Crystal record: Ti3NbN2 (Imma)

Ti3NbN2 was derived from Ti2N (P42/mnm) by replacing 25% of the Ti by V in an ordered pattern, then replacing V by Nb.

Structure relaxed by PBEsol in the program Quantum ESPRESSO. Relaxed separately: the machine-learned potential SevenNet-l3i5 and r2SCAN (VASP).

Computing times, on virtual CPUs of a shared AMD EPYC server
Method | k-points | One run
PBEsol (Quantum ESPRESSO) | 7×7×7 | 3.6 min on 8 CPUs
v2-sregTM (VASP) | 7×7×7 | not given
r2SCAN (VASP) | 7×7×7 | not given
HSE06 (VASP) | 4×4×4 | not given
SevenNet-l3i5 | n/a | under 1 s on 1 CPU
One run is the wall time to compute the 12-atom cell from scratch, at fixed geometry with those k-points, plus any analysis of its bands, orbitals and charges, which differs between methods.

The density of states is a broadened average over interpolated bands, and can be 20% or more from the value at the Fermi level itself.

{"space_group": "Imma (No. 74)", "abc_angstrom": [6.055, 6.939, 7.064], "angles": [90, 90, 90], "sites": [["N", "4d", 0.25, 0.25, 0.75], ["N", "4e", 0, 0.25, 0.243], ["Ti", "8g", 0.25, 0.0472, 0.25], ["Nb", "4e", 0, 0.25, 0.5421], ["Ti", "4e", 0, 0.75, 0.0465]]}

Method | Formation energy (eV/atom) | Volume per atom (Å³) | Density of states within 0.4 eV of E_F (states/eV per atom)
PBEsol | −1.378 | 12.37 | 0.52
SevenNet-l3i5 | −1.259 | 12.72 | n/a
r2SCAN | −1.364 | 12.66 | 0.49

It has no band gap in PBEsol, and the states at the Fermi level are mainly Ti d and Nb d.

At 0 K, SevenNet-l3i5 finds it unstable, with imaginary vibration at the zone centre (down to 50i cm⁻¹).